Relaxed structures: SiGe15

Biaxial strain was applied to SiGe15 in the (0001) plane. Positive strain is tensile. The atoms and the rest of the lattice relaxed, so that the only stress is the imposed one.

SiGe15 (P3m1), -1% biaxial strain in the (0001) plane, relaxed in PBEsol (GPAW):
{"group": "P3m1", "cell": {"a": 3.964, "c": 26.323}, "sites": [["Ge", "1a", 0, 0, 0.0478], ["Ge", "1a", 0, 0, 0.2017], ["Ge", "1a", 0, 0, 0.295], ["Ge", "1a", 0, 0, 0.4529], ["Ge", "1a", 0, 0, 0.546], ["Ge", "1a", 0, 0, 0.7038], ["Ge", "1a", 0, 0, 0.7969], ["Ge", "1a", 0, 0, 0.9547], ["Ge", "1b", "1/3", "2/3", 0.0799], ["Ge", "1b", "1/3", "2/3", 0.5779], ["Ge", "1b", "1/3", "2/3", 0.6719], ["Ge", "1c", "2/3", "1/3", 0.327], ["Ge", "1c", "2/3", "1/3", 0.4209], ["Ge", "1c", "2/3", "1/3", 0.8289], ["Ge", "1c", "2/3", "1/3", 0.9228], ["Si", "1b", "1/3", "2/3", 0.1719]]}

SiGe15 (P3m1), +1% biaxial strain in the (0001) plane, relaxed in PBEsol (GPAW):
{"group": "P3m1", "cell": {"a": 4.044, "c": 26.125}, "sites": [["Ge", "1a", 0, 0, 0.0483], ["Ge", "1a", 0, 0, 0.2013], ["Ge", "1a", 0, 0, 0.2955], ["Ge", "1a", 0, 0, 0.4524], ["Ge", "1a", 0, 0, 0.5464], ["Ge", "1a", 0, 0, 0.7033], ["Ge", "1a", 0, 0, 0.7973], ["Ge", "1a", 0, 0, 0.9543], ["Ge", "1b", "1/3", "2/3", 0.0794], ["Ge", "1b", "1/3", "2/3", 0.5774], ["Ge", "1b", "1/3", "2/3", 0.6724], ["Ge", "1c", "2/3", "1/3", 0.3265], ["Ge", "1c", "2/3", "1/3", 0.4214], ["Ge", "1c", "2/3", "1/3", 0.8284], ["Ge", "1c", "2/3", "1/3", 0.9233], ["Si", "1b", "1/3", "2/3", 0.1724]]}

SiGe15 (P3m1), +2% biaxial strain in the (0001) plane, relaxed in PBEsol (GPAW):
{"group": "P3m1", "cell": {"a": 4.084, "c": 26.015}, "sites": [["Ge", "1a", 0, 0, 0.0484], ["Ge", "1a", 0, 0, 0.2011], ["Ge", "1a", 0, 0, 0.2958], ["Ge", "1a", 0, 0, 0.4521], ["Ge", "1a", 0, 0, 0.5466], ["Ge", "1a", 0, 0, 0.7031], ["Ge", "1a", 0, 0, 0.7976], ["Ge", "1a", 0, 0, 0.954], ["Ge", "1b", "1/3", "2/3", 0.0791], ["Ge", "1b", "1/3", "2/3", 0.5772], ["Ge", "1b", "1/3", "2/3", 0.6727], ["Ge", "1c", "2/3", "1/3", 0.3262], ["Ge", "1c", "2/3", "1/3", 0.4217], ["Ge", "1c", "2/3", "1/3", 0.8281], ["Ge", "1c", "2/3", "1/3", 0.9236], ["Si", "1b", "1/3", "2/3", 0.1726]]}

SiGe15 (P3m1), +2% biaxial strain in the (0001) plane, other dimensions held, relaxed in PBEsol (GPAW):
{"group": "P3m1", "cell": {"a": 4.084, "c": 26.223}, "sites": [["Ge", "1a", 0, 0, 0.0483], ["Ge", "1a", 0, 0, 0.2012], ["Ge", "1a", 0, 0, 0.2957], ["Ge", "1a", 0, 0, 0.4523], ["Ge", "1a", 0, 0, 0.5465], ["Ge", "1a", 0, 0, 0.7033], ["Ge", "1a", 0, 0, 0.7975], ["Ge", "1a", 0, 0, 0.9541], ["Ge", "1b", "1/3", "2/3", 0.0792], ["Ge", "1b", "1/3", "2/3", 0.5773], ["Ge", "1b", "1/3", "2/3", 0.6725], ["Ge", "1c", "2/3", "1/3", 0.3264], ["Ge", "1c", "2/3", "1/3", 0.4216], ["Ge", "1c", "2/3", "1/3", 0.8283], ["Ge", "1c", "2/3", "1/3", 0.9235], ["Si", "1b", "1/3", "2/3", 0.1724]]}
